Relaxed structures: SiSbTe3

In SiSbTe3, a fraction x of the Te atoms was replaced by S. Every composition used one cell of 10 atoms with 6 of these sites, and the atoms and the lattice relaxed.

SiSbTe3 (R-3), relaxed in rev-vdW-DF2 (VASP):
{"group": "R-3", "cell": {"a": 7.235, "c": 21.272}, "sites": [["Sb", "6c", 0, 0, 0.1663], ["Si", "6c", 0, 0, 0.4455], ["Te", "18f", 0.0002, 0.3325, 0.7403]]}

SiSbTe2S (P1), relaxed in r2SCAN+D3(BJ) (VASP):
10
Lattice="3.5381 1.8822 7.1587 -3.3943 1.8455 7.0957 0.04 -4.1072 7.2397" pbc="T T T"
Sb 0.012 -0.049 3.603
Te -0.961 1.799 8.657
Te -1.089 -2.2 8.785
S 2.327 -0.179 9.127
Si 0.247 -0.188 9.596
Si 0.125 -0.316 11.88
S 1.121 -2.127 12.419
Te 1.232 1.813 12.704
Te -2.2 -0.161 12.795
Sb 0.105 -0.289 17.903

Si2Sb2Te3S3 (P1), relaxed in r2SCAN+D3(BJ) (VASP):
10
Lattice="3.5766 2.0225 7.2308 -3.1957 2.0169 7.0381 0.1852 -3.8401 7.0751" pbc="T T T"
Sb 0.071 0.091 3.527
Te -0.72 2.055 8.546
S -0.737 -1.722 8.927
S 2.454 0.055 9.033
Si 0.368 0.012 9.518
Si 0.304 -0.014 11.8
S 1.342 -1.856 12.251
Te -2.06 0.124 12.643
Te 1.374 2.037 12.767
Sb 0.434 0.215 17.708

Si2Sb2TeS5 (P1), relaxed in r2SCAN+D3(BJ) (VASP):
10
Lattice="3.2585 1.9381 6.7792 -3.3013 2.0233 6.7769 0.052 -3.6621 6.6913" pbc="T T T"
Sb -0.028 0.059 3.419
S -1.115 -1.552 8.329
S -0.995 1.931 8.337
S 2.072 0.113 8.409
Si -0.022 0.165 8.977
Si 0.129 0.122 11.247
S 1.092 -1.689 11.809
S 1.139 1.928 11.812
Te -2.21 0.17 12.175
Sb -0.015 0.249 16.722

SiSbS3 (R-3), relaxed in rev-vdW-DF2 (VASP):
{"group": "R-3", "cell": {"a": 6.436, "c": 19.453}, "sites": [["S", "18f", 0.0005, 0.3213, 0.5908], ["Sb", "6c", 0, 0, 0.1659], ["Si", "6c", 0, 0, 0.4414]]}

SiSbS3 (R-3), relaxed in r2SCAN+D3(BJ) (VASP):
{"group": "R-3", "cell": {"a": 6.403, "c": 19.588}, "sites": [["S", "18f", 0.0018, 0.6808, 0.411], ["Sb", "6c", 0, 0, 0.1679], ["Si", "6c", 0, 0, 0.4422]]}
